Relaxed structures from a DFT study of Ni on B's site in BN (P63/mmc)

They can include metastable forms and reference structures, such as a clean host or a free molecule. Learned potentials proposed many of the starting structures, and made any amorphous part.

A periodic cell (B47N48Ni, atomic moments summing to 2.6 μB), relaxed in r2SCAN+rVV10:
96
Lattice="3.7508 -6.4965 6.5286 -7.5016 0 6.5286 -5.001 -8.662 0" pbc="T T T"
N -3.75 -3.586 1.52
B -2.501 -2.889 1.523
N -2.519 -1.459 1.516
B -1.253 -5.053 1.604
N -1.248 -3.609 1.57
B 0.002 -2.886 1.601
B -3.723 -9.412 1.682
B -2.466 -7.227 1.685
N -2.499 -5.773 1.668
B -3.748 -5.021 1.668
N 0.001 -1.447 1.662
B -1.274 -0.743 1.661
N -6.384 -8.012 1.849
N -3.621 -8.017 1.861
N -5.009 -5.623 1.859
Ni -5.008 -7.219 2.718
N -5.001 -7.218 4.8
B -3.748 -12.273 4.904
N -5 -11.551 4.908
N -2.499 -11.551 4.904
B -7.506 -10.108 4.903
B -5 -10.113 4.921
B -2.495 -10.111 4.906
N -8.752 -9.384 4.889
N -6.251 -9.387 4.926
N -3.75 -9.387 4.926
N -1.25 -9.384 4.881
B -6.277 -7.954 4.915
B -3.725 -7.955 4.91
B -8.759 -7.941 4.907
B -1.243 -7.943 4.889
N -7.504 -7.216 4.928
N -2.497 -7.217 4.916
N 0.001 -7.218 4.874
B -7.508 -5.771 4.921
B -2.495 -5.771 4.911
B 0.003 -5.775 4.888
B -5.002 -5.745 4.912
N -6.254 -5.05 4.927
N -3.748 -5.05 4.923
N -1.249 -5.052 4.896
N 1.251 -5.053 4.892
B -6.254 -3.602 4.901
B -3.751 -3.603 4.9
B -1.25 -3.609 4.899
N -5.001 -2.887 4.887
N -2.5 -2.887 4.897
B -5.004 -1.442 4.883
N -6.255 -12.272 8.12
B -7.499 -11.551 8.114
B -5.004 -11.548 8.142
N -9.978 -10.133 8.097
N -7.495 -10.11 8.107
N -5.005 -10.103 8.115
N -2.521 -10.073 8.076
B -8.74 -9.389 8.104
B -6.25 -9.384 8.111
B -3.764 -9.367 8.091
B -1.257 -9.375 8.06
N -8.719 -7.945 8.098
N -6.244 -7.941 8.101
N -3.759 -7.927 8.087
N -1.261 -7.935 8.052
B -7.487 -7.215 8.107
B -5.004 -7.212 8.113
B -2.506 -7.215 8.083
B -0.011 -7.219 8.058
N -7.5 -5.772 8.123
N -5.006 -5.772 8.116
N -2.515 -5.776 8.097
N -0.037 -5.777 8.076
B -6.254 -5.051 8.124
B -3.756 -5.054 8.115
B -1.27 -5.052 8.095
N -6.25 -3.612 8.123
N -3.745 -3.617 8.11
B -4.993 -2.902 8.107
B -3.79 -13.722 8.206
N -3.761 -12.267 8.206
B -2.517 -11.511 8.209
B -7.504 -14.435 11.427
N -8.752 -13.715 11.423
N -6.252 -13.715 11.429
B -8.75 -12.274 11.431
B -6.255 -12.272 11.427
N -7.501 -11.549 11.416
N -5.003 -11.549 11.431
B -7.5 -10.107 11.406
B -5.002 -10.104 11.414
N -6.25 -9.383 11.396
N -3.751 -9.382 11.416
B -6.249 -7.94 11.401
B -3.751 -7.937 11.411
N -5 -7.218 11.405
N -2.5 -7.217 11.412
B -5 -5.775 11.423

A periodic cell (B47N48Ni, charge +2, atomic moments summing to 0.7 μB), relaxed in r2SCAN+rVV10:
96
Lattice="3.7508 -6.4965 6.5286 -7.5016 0 6.5286 -5.001 -8.662 0" pbc="T T T"
N -3.658 -7.992 1.512
B -3.747 -9.421 1.628
B -2.467 -7.199 1.644
B -3.72 -5.038 1.642
N 0.001 -1.457 1.625
B -1.249 -0.755 1.61
N -2.489 -5.769 1.653
B -1.236 -5.05 1.664
N -3.75 -3.6 1.704
N -1.247 -3.611 1.67
B -2.492 -2.892 1.694
B 0.006 -2.904 1.654
N -2.507 -1.448 1.691
B -3.758 -12.267 4.865
N -5.002 -11.549 4.88
N -2.502 -11.548 4.863
B -7.499 -10.108 4.89
B -5.001 -10.103 4.877
B -2.503 -10.098 4.869
N -8.751 -9.383 4.888
N -6.25 -9.384 4.876
N -3.751 -9.383 4.868
N -1.25 -9.384 4.88
B -8.744 -7.943 4.876
B -6.25 -7.941 4.868
B -3.749 -7.939 4.872
B -1.252 -7.939 4.886
N -7.5 -7.219 4.867
N -5 -7.218 4.862
N -2.5 -7.218 4.882
N 0 -7.219 4.882
B -7.498 -5.776 4.874
B -5 -5.773 4.875
B -2.502 -5.776 4.89
B -0.008 -5.778 4.876
N -6.25 -5.053 4.875
N -3.75 -5.053 4.889
N -1.251 -5.054 4.89
N 1.247 -5.051 4.863
B -6.249 -3.611 4.884
B -3.749 -3.611 4.896
B -1.253 -3.61 4.892
N -4.999 -2.888 4.891
N -2.5 -2.887 4.898
B -4.995 -1.45 4.884
Ni -1.228 -13.716 7.151
N -2.595 -14.491 7.963
N -1.25 -12.163 8.008
B -3.783 -13.697 8.123
N -3.763 -12.264 8.139
B -2.53 -11.53 8.144
N -6.256 -12.272 8.178
B -7.504 -11.55 8.181
B -5.017 -11.54 8.17
N -9.993 -10.115 8.208
N -7.5 -10.107 8.187
N -5.003 -10.102 8.178
N -2.503 -10.094 8.212
B -8.746 -9.389 8.2
B -6.252 -9.381 8.18
B -3.758 -9.376 8.193
B -1.252 -9.379 8.22
N -8.74 -7.946 8.213
N -6.249 -7.941 8.179
N -3.752 -7.936 8.189
N -1.251 -7.939 8.218
B -7.489 -7.217 8.192
B -5.001 -7.218 8.178
B -2.502 -7.218 8.197
B -0.005 -7.221 8.209
N -7.496 -5.776 8.184
N -4.999 -5.776 8.18
N -2.503 -5.777 8.194
N -0.011 -5.779 8.197
B -6.245 -5.056 8.178
B -3.75 -5.055 8.176
B -1.261 -5.05 8.188
N -6.247 -3.614 8.184
N -3.749 -3.612 8.188
B -4.998 -2.898 8.191
B -7.476 -14.452 11.403
N -6.25 -13.714 11.404
B -6.245 -12.267 11.398
B -8.753 -12.24 11.398
N -7.5 -11.548 11.397
N -5 -11.55 11.403
B -7.5 -10.099 11.403
B -5.001 -10.105 11.406
N -6.251 -9.383 11.405
N -3.75 -9.384 11.408
B -6.257 -7.944 11.399
B -3.751 -7.948 11.397
N -5.001 -7.22 11.391
N -2.5 -7.219 11.405
B -5.03 -5.79 11.397
N -8.755 -13.714 11.534

A periodic cell (B47N48Ni, charge +2, atomic moments summing to 4.1 μB), relaxed in r2SCAN+rVV10:
96
Lattice="3.7508 -6.4965 6.5286 -7.5016 0 6.5286 -5.001 -8.662 0" pbc="T T T"
N -3.642 -8.006 1.452
B -3.725 -9.431 1.626
B -2.447 -7.222 1.613
N -2.497 -5.779 1.628
B -3.725 -5.019 1.623
N 0.002 -1.447 1.649
B -1.267 -0.76 1.647
B -1.238 -5.055 1.671
N -3.745 -3.593 1.701
N -1.25 -3.613 1.692
B -2.494 -2.89 1.708
B 0.003 -2.897 1.679
N -2.513 -1.454 1.716
B -3.758 -12.267 4.878
N -5.002 -11.548 4.898
N -2.503 -11.547 4.868
B -7.498 -10.107 4.904
B -5.002 -10.102 4.897
B -2.504 -10.097 4.876
N -8.751 -9.384 4.885
N -6.251 -9.383 4.895
N -3.752 -9.383 4.882
N -1.25 -9.384 4.883
B -8.742 -7.941 4.871
B -6.248 -7.939 4.887
B -3.753 -7.939 4.89
B -1.252 -7.939 4.893
N -7.5 -7.218 4.871
N -5 -7.218 4.883
N -2.5 -7.219 4.893
N 0 -7.218 4.893
B -7.499 -5.775 4.876
B -5.001 -5.777 4.889
B -2.503 -5.776 4.903
B -0.008 -5.777 4.888
N -6.25 -5.053 4.879
N -3.751 -5.053 4.895
N -1.252 -5.053 4.903
N 1.247 -5.052 4.877
B -6.251 -3.612 4.883
B -3.75 -3.612 4.903
B -1.252 -3.61 4.909
N -5 -2.889 4.884
N -2.5 -2.888 4.912
B -4.995 -1.451 4.877
Ni -1.253 -13.721 7.042
N -2.604 -14.494 7.997
N -1.252 -12.149 7.974
B -2.528 -11.506 8.145
B -3.801 -13.709 8.157
N -6.254 -12.27 8.196
N -3.753 -12.268 8.156
B -7.502 -11.552 8.194
B -5.011 -11.543 8.187
N -9.983 -10.129 8.207
N -7.494 -10.11 8.194
N -5 -10.105 8.188
N -2.511 -10.08 8.208
B -8.733 -9.394 8.195
B -6.247 -9.381 8.187
B -3.765 -9.366 8.196
B -1.253 -9.37 8.221
N -8.721 -7.948 8.198
N -6.24 -7.942 8.186
N -3.756 -7.932 8.193
N -1.258 -7.935 8.228
B -7.477 -7.219 8.192
B -5 -7.212 8.183
B -2.512 -7.212 8.204
B -0.015 -7.218 8.23
N -7.498 -5.778 8.196
N -5.006 -5.772 8.191
N -2.511 -5.774 8.207
N -0.028 -5.774 8.221
B -6.251 -5.053 8.191
B -3.757 -5.057 8.188
B -1.273 -5.047 8.205
N -6.251 -3.611 8.201
N -3.746 -3.618 8.204
B -4.992 -2.908 8.201
B -7.474 -14.453 11.392
N -6.248 -13.714 11.389
B -6.243 -12.266 11.386
B -8.752 -12.239 11.393
N -7.499 -11.548 11.388
N -4.999 -11.549 11.397
B -7.501 -10.098 11.397
B -5 -10.106 11.401
N -6.25 -9.384 11.402
N -3.75 -9.385 11.405
B -6.257 -7.944 11.402
B -3.751 -7.949 11.392
N -5.001 -7.221 11.394
N -2.499 -7.222 11.392
B -5.028 -5.791 11.396
N -8.751 -13.715 11.527

A periodic cell (B47N48Ni, charge -2, atomic moments summing to 1 μB), relaxed in r2SCAN+rVV10:
96
Lattice="3.7508 -6.4965 6.5286 -7.5016 0 6.5286 -5.001 -8.662 0" pbc="T T T"
N -2.48 -5.777 1.469
B -3.755 -5.035 1.547
N -3.728 -3.585 1.494
B -2.49 -2.88 1.505
N -2.502 -1.455 1.511
N 0.02 -1.443 1.482
B -1.241 -5.057 1.562
N -1.235 -3.608 1.563
B 0.015 -2.874 1.569
B -1.257 -0.712 1.575
N -4.967 -5.678 1.746
N -6.304 -8.002 1.784
Ni -4.6 -7.427 2.426
B -3.72 -7.955 4.514
N -4.997 -7.213 4.537
B -6.258 -7.942 4.699
N -2.474 -7.212 4.737
B -4.994 -5.76 4.672
B -4.989 -10.105 4.813
N -6.245 -9.381 4.808
N -3.741 -9.397 4.758
B -1.237 -7.939 4.825
N -7.494 -7.216 4.829
B -7.496 -5.773 4.82
B -2.483 -5.777 4.784
N -3.739 -5.05 4.765
N -6.241 -5.05 4.785
B -3.746 -3.604 4.836
B -3.74 -12.266 4.943
N -4.997 -11.548 4.891
N -2.491 -11.549 4.949
B -7.502 -10.096 4.894
B -2.495 -10.111 4.852
N -1.238 -9.386 4.857
N 0.012 -7.214 4.899
B 0.019 -5.77 4.909
N -1.236 -5.049 4.865
B -6.242 -3.604 4.85
B -1.243 -3.606 4.878
N -4.992 -2.882 4.873
N -2.494 -2.883 4.879
N -8.744 -9.376 4.999
B -8.761 -7.922 5
N 1.26 -5.045 4.964
B -5.009 -1.43 5.016
B -1.244 -12.288 5.093
B 2.523 -5.76 5.098
N -9.979 -7.202 5.172
N -6.242 -0.733 5.173
N -11.067 -8.037 7.344
B -11.206 -9.37 7.931
B -9.97 -7.248 7.903
N -2.494 -10.083 8.103
B -3.733 -9.376 8.141
B -1.236 -9.378 8.071
N -3.74 -7.929 8.148
N -1.243 -7.933 8.094
B -2.486 -7.213 8.138
B 0.011 -7.214 8.092
N -0.004 -5.774 8.138
B -3.717 -13.739 8.233
N -6.233 -12.272 8.219
N -3.729 -12.272 8.244
B -4.967 -11.558 8.215
B -2.454 -11.546 8.206
N -9.976 -10.109 8.236
N -4.982 -10.104 8.19
B -8.728 -9.388 8.24
B -6.228 -9.386 8.227
N -8.723 -7.945 8.224
N -6.23 -7.939 8.225
B -7.486 -7.222 8.221
B -4.984 -7.213 8.196
N -7.482 -5.777 8.161
N -4.99 -5.77 8.206
N -2.495 -5.771 8.17
B -3.737 -5.05 8.219
B -1.238 -5.056 8.18
B -6.24 -5.046 8.184
N -6.233 -3.605 8.171
B -4.982 -2.88 8.24
B -7.478 -11.553 8.251
N -7.476 -10.11 8.261
N -3.733 -3.609 8.254
N -4.989 -11.547 11.41
B -4.989 -10.104 11.417
N -6.237 -9.378 11.438
N -3.739 -9.381 11.421
B -7.49 -10.11 11.458
B -6.232 -7.931 11.476
B -6.242 -12.281 11.557
N -7.493 -11.546 11.552
B -3.726 -7.931 11.565
N -4.987 -7.214 11.56
N -8.761 -13.703 11.771
B -7.495 -14.43 12.195

A periodic cell (B99N100Ni, charge -1, atomic moments summing to 1.8 μB), relaxed in r2SCAN+rVV10:
200
Lattice="12.5026 0 0 6.2513 10.8276 0 0 0 13.0573" pbc="T T T"
N 8.723 0.721 1.51
N 11.166 0.673 1.528
B 9.991 1.432 1.547
N 11.243 5.083 1.547
N 10.006 7.221 1.547
B 16.248 7.932 1.545
N 8.773 9.362 1.549
N 13.749 9.382 1.55
N 16.236 9.361 1.499
B 14.998 10.104 1.515
B 17.486 10.103 1.538
N 3.772 0.718 1.599
N 6.249 0.721 1.573
B 5.002 1.442 1.596
B 7.492 1.444 1.56
N 4.998 2.887 1.629
N 7.497 2.89 1.591
N 9.999 2.894 1.642
B 6.247 3.608 1.613
B 8.758 3.607 1.605
N 3.749 5.051 1.62
N 6.249 5.053 1.621
N 8.749 5.056 1.597
N 13.759 5.074 1.587
B 4.997 5.773 1.605
B 7.501 5.775 1.604
B 10 5.783 1.555
B 12.503 5.783 1.562
B 15.001 5.777 1.58
N 5 7.214 1.577
N 7.503 7.215 1.592
N 12.504 7.227 1.554
N 15 7.217 1.556
B 6.252 7.948 1.595
B 8.758 7.936 1.554
B 11.255 7.942 1.552
B 13.753 7.942 1.553
N 6.254 9.379 1.629
N 11.26 9.382 1.563
B 10.009 10.103 1.571
B 12.503 10.106 1.562
B 3.735 3.601 1.676
B 11.262 3.641 1.729
B 7.532 10.1 1.718
B 2.507 1.418 1.807
N 2.497 2.886 1.798
B 13.733 3.63 1.809
N 1.373 0.632 2.022
N 12.487 3.045 2.042
Ni 12.341 1.348 2.773
B 3.754 0.722 4.93
B 6.252 0.723 4.883
B 8.751 0.723 4.904
N 5.003 1.445 4.908
N 7.502 1.445 4.895
B 5.002 2.889 4.908
B 7.502 2.889 4.898
N 3.753 3.611 4.936
N 6.252 3.61 4.899
N 8.752 3.611 4.922
B 3.752 5.054 4.906
B 6.252 5.054 4.893
B 8.752 5.054 4.902
B 11.253 5.056 4.93
B 13.755 5.056 4.932
N 5.002 5.776 4.897
N 7.502 5.775 4.898
N 10.002 5.776 4.905
N 12.503 5.776 4.914
N 15.005 5.777 4.907
B 5.002 7.218 4.894
B 7.503 7.218 4.9
B 10.003 7.219 4.887
B 12.503 7.219 4.879
B 15.004 7.219 4.88
N 6.252 7.94 4.917
N 8.753 7.94 4.903
N 11.253 7.941 4.879
N 13.754 7.941 4.874
N 16.254 7.941 4.89
B 6.254 9.381 4.947
B 8.754 9.383 4.927
B 11.253 9.385 4.879
B 13.753 9.384 4.869
B 16.253 9.383 4.901
N 10.003 10.106 4.913
N 12.503 10.106 4.875
N 15.004 10.107 4.888
B 1.268 0.716 4.979
B 11.244 0.717 4.955
N 2.507 1.446 4.994
N 10 1.446 4.955
N 12.509 1.448 4.976
B 2.504 2.89 4.968
B 10.001 2.892 4.952
B 12.506 2.906 4.981
N 11.25 3.614 4.991
N 13.758 3.615 4.997
N 7.504 10.102 4.986
N 17.505 10.103 4.951
N 13.753 9.384 8.149
N 1.251 0.722 8.185
N 3.751 0.722 8.172
N 6.252 0.722 8.156
N 8.752 0.722 8.161
N 11.253 0.722 8.174
B 2.501 1.444 8.182
B 5.001 1.444 8.166
B 7.502 1.444 8.16
B 10.002 1.444 8.172
B 12.503 1.444 8.188
N 2.501 2.888 8.183
N 5.002 2.887 8.166
N 7.502 2.888 8.161
N 10.002 2.888 8.174
N 12.503 2.888 8.186
B 3.751 3.609 8.172
B 6.252 3.609 8.162
B 8.752 3.609 8.167
B 11.253 3.61 8.179
B 13.753 3.609 8.183
N 3.751 5.053 8.164
N 6.252 5.053 8.159
N 8.752 5.053 8.162
N 11.253 5.053 8.17
N 13.753 5.053 8.172
B 5.001 5.775 8.16
B 7.502 5.775 8.16
B 10.003 5.775 8.164
B 12.503 5.775 8.167
B 15.003 5.775 8.164
N 5.001 7.218 8.158
N 7.502 7.219 8.161
N 10.003 7.219 8.158
N 12.503 7.219 8.154
N 15.004 7.219 8.154
B 6.252 7.94 8.164
B 8.752 7.94 8.163
B 11.253 7.94 8.156
B 13.753 7.94 8.153
B 16.254 7.94 8.158
N 6.252 9.384 8.171
N 8.752 9.384 8.168
N 11.253 9.384 8.155
N 16.254 9.384 8.158
B 7.502 10.106 8.177
B 10.002 10.106 8.166
B 12.503 10.106 8.154
B 15.003 10.106 8.157
B 17.504 10.106 8.171
B 3.749 0.722 11.439
B 6.252 0.722 11.41
B 8.754 0.723 11.414
N 5.001 1.444 11.421
N 7.502 1.444 11.404
N 10.002 1.444 11.424
N 12.503 1.444 11.446
B 5.001 2.887 11.431
B 7.502 2.887 11.419
B 10.004 2.886 11.438
N 3.751 3.609 11.437
N 6.251 3.609 11.417
N 8.752 3.609 11.419
N 11.253 3.608 11.442
B 3.751 5.052 11.428
B 6.252 5.052 11.42
B 8.752 5.052 11.42
B 11.253 5.05 11.432
B 13.753 5.051 11.437
N 5.001 5.774 11.414
N 7.502 5.774 11.412
N 10.002 5.774 11.411
N 12.503 5.774 11.415
N 15.004 5.774 11.416
B 5.002 7.218 11.413
B 7.502 7.218 11.417
B 10.002 7.217 11.41
B 12.503 7.217 11.405
B 15.004 7.217 11.405
N 6.252 7.939 11.413
N 8.752 7.939 11.409
N 11.252 7.94 11.397
N 13.753 7.94 11.392
N 16.254 7.939 11.398
B 6.252 9.385 11.433
B 8.751 9.385 11.43
B 11.252 9.384 11.406
B 13.754 9.384 11.397
B 16.256 9.384 11.411
N 7.502 10.105 11.437
N 10.002 10.105 11.416
N 12.503 10.105 11.396
N 15.004 10.105 11.395
N 17.504 10.105 11.421
B 1.248 0.723 11.462
B 11.255 0.723 11.455
N 2.501 1.443 11.452
B 2.499 2.886 11.458
B 12.503 2.884 11.463
N 13.753 3.608 11.452

A periodic cell (B99N100Ni, charge +1), relaxed in r2SCAN+rVV10:
200
Lattice="12.5026 0 0 6.2513 10.8276 0 0 0 13.0573" pbc="T T T"
Ni 12.507 1.44 0.642
N 1.337 0.673 1.518
N 11.16 0.669 1.497
N 12.503 2.99 1.499
B 2.527 1.461 1.641
B 9.972 1.46 1.629
N 2.512 2.896 1.641
N 7.497 2.89 1.648
N 9.989 2.895 1.628
B 6.251 3.613 1.647
B 8.738 3.618 1.647
B 11.225 3.626 1.63
B 13.779 3.626 1.639
N 6.25 5.054 1.64
N 8.748 5.056 1.648
B 5.003 5.774 1.649
B 7.498 5.774 1.647
N 6.25 9.372 1.639
B 7.502 10.075 1.641
B 17.501 10.074 1.638
N 3.76 0.718 1.684
N 6.249 0.722 1.667
N 8.739 0.718 1.68
B 7.492 1.45 1.669
B 5.008 1.451 1.672
N 5.003 2.891 1.652
B 3.763 3.619 1.656
N 3.753 5.056 1.655
N 11.249 5.064 1.683
N 13.753 5.064 1.689
B 9.993 5.78 1.669
B 12.501 5.785 1.683
B 15.01 5.779 1.677
N 4.999 7.216 1.654
N 7.5 7.216 1.652
N 10.001 7.219 1.664
N 12.501 7.222 1.667
N 15.001 7.219 1.672
B 6.25 7.926 1.655
B 8.75 7.931 1.672
B 11.251 7.94 1.667
B 13.751 7.94 1.672
B 16.252 7.931 1.676
N 8.759 9.377 1.687
N 11.253 9.383 1.664
N 13.748 9.382 1.667
N 16.242 9.378 1.689
B 10.008 10.101 1.681
B 12.501 10.106 1.668
B 14.992 10.101 1.681
B 1.25 0.723 4.892
B 3.752 0.722 4.903
B 6.252 0.722 4.909
B 8.752 0.722 4.902
B 11.253 0.722 4.892
N 2.501 1.444 4.891
N 5.002 1.444 4.904
N 7.502 1.444 4.903
N 10.002 1.444 4.889
N 12.503 1.444 4.891
B 2.501 2.888 4.898
B 5.002 2.888 4.906
B 7.502 2.888 4.905
B 10.002 2.888 4.896
B 12.503 2.887 4.892
N 3.751 3.609 4.901
N 6.252 3.61 4.903
N 8.752 3.61 4.899
N 11.253 3.609 4.889
N 13.753 3.61 4.891
B 3.752 5.053 4.907
B 6.252 5.053 4.906
B 8.752 5.054 4.905
B 11.253 5.053 4.902
B 13.753 5.054 4.903
N 5.001 5.775 4.904
N 7.502 5.775 4.903
N 10.002 5.775 4.903
N 12.503 5.775 4.904
N 15.004 5.775 4.905
B 5.001 7.218 4.907
B 7.502 7.218 4.906
B 10.003 7.219 4.909
B 12.503 7.219 4.911
B 15.003 7.219 4.91
N 6.252 7.94 4.9
N 8.752 7.94 4.904
N 11.253 7.94 4.908
N 13.753 7.941 4.909
N 16.254 7.94 4.905
B 6.252 9.384 4.897
B 8.753 9.384 4.903
B 11.253 9.384 4.911
B 13.753 9.384 4.911
B 16.253 9.384 4.903
N 7.502 10.106 4.891
N 10.002 10.106 4.904
N 12.503 10.106 4.908
N 15.004 10.106 4.904
N 17.504 10.106 4.89
B 12.502 1.444 8.147
N 1.25 0.722 8.158
N 3.751 0.722 8.158
N 6.251 0.722 8.161
N 8.752 0.722 8.157
N 11.252 0.722 8.158
B 2.502 1.444 8.153
B 5.002 1.444 8.157
B 7.501 1.444 8.157
B 10.001 1.444 8.152
N 2.501 2.888 8.156
N 5.001 2.888 8.16
N 7.502 2.888 8.159
N 10.002 2.888 8.155
N 12.502 2.888 8.157
B 3.752 3.61 8.156
B 6.251 3.61 8.159
B 8.751 3.61 8.155
B 11.251 3.61 8.152
B 13.754 3.61 8.152
N 3.751 5.053 8.16
N 6.251 5.053 8.161
N 8.752 5.053 8.159
N 11.252 5.053 8.157
N 13.753 5.053 8.157
B 5.001 5.775 8.159
B 7.501 5.775 8.159
B 10.002 5.775 8.157
B 12.502 5.776 8.156
B 15.003 5.775 8.157
N 5.001 7.219 8.16
N 7.502 7.219 8.16
N 10.002 7.219 8.16
N 12.502 7.218 8.162
N 15.003 7.219 8.161
B 6.251 7.939 8.156
B 8.752 7.94 8.157
B 11.252 7.94 8.16
B 13.752 7.94 8.16
B 16.253 7.94 8.158
N 6.251 9.384 8.156
N 8.752 9.384 8.158
N 11.252 9.384 8.162
N 13.753 9.384 8.162
N 16.253 9.384 8.158
B 7.502 10.104 8.153
B 10.002 10.106 8.157
B 12.502 10.106 8.16
B 15.002 10.106 8.156
B 17.503 10.104 8.153
B 1.27 0.71 11.373
B 3.757 0.72 11.404
B 6.251 0.721 11.427
B 8.745 0.72 11.402
B 11.23 0.71 11.371
N 2.5 1.446 11.384
N 5 1.443 11.425
N 7.501 1.443 11.424
N 10 1.446 11.38
B 2.509 2.893 11.386
B 5.003 2.887 11.42
B 7.498 2.886 11.419
B 9.992 2.893 11.383
B 12.502 2.913 11.37
N 3.752 3.611 11.415
N 6.25 3.61 11.428
N 8.749 3.611 11.414
N 11.249 3.61 11.38
N 13.754 3.61 11.381
B 3.75 5.057 11.42
B 6.25 5.053 11.426
B 8.751 5.057 11.419
B 11.251 5.061 11.401
B 13.753 5.06 11.402
N 5 5.775 11.429
N 7.5 5.775 11.428
N 10.003 5.776 11.423
N 12.502 5.775 11.419
N 15.001 5.776 11.425
B 4.997 7.217 11.421
B 7.504 7.217 11.421
B 10.003 7.22 11.427
B 12.502 7.221 11.43
B 15.001 7.22 11.428
N 6.25 7.938 11.417
N 8.752 7.942 11.425
N 11.252 7.941 11.435
N 13.752 7.941 11.435
N 16.251 7.942 11.426
B 6.25 9.374 11.388
B 8.757 9.38 11.406
B 11.253 9.383 11.43
B 13.75 9.383 11.43
B 16.247 9.38 11.403
N 7.5 10.105 11.387
N 10.001 10.107 11.421
N 12.502 10.106 11.435
N 15.002 10.106 11.42
N 17.504 10.104 11.383
N 12.501 1.444 11.464
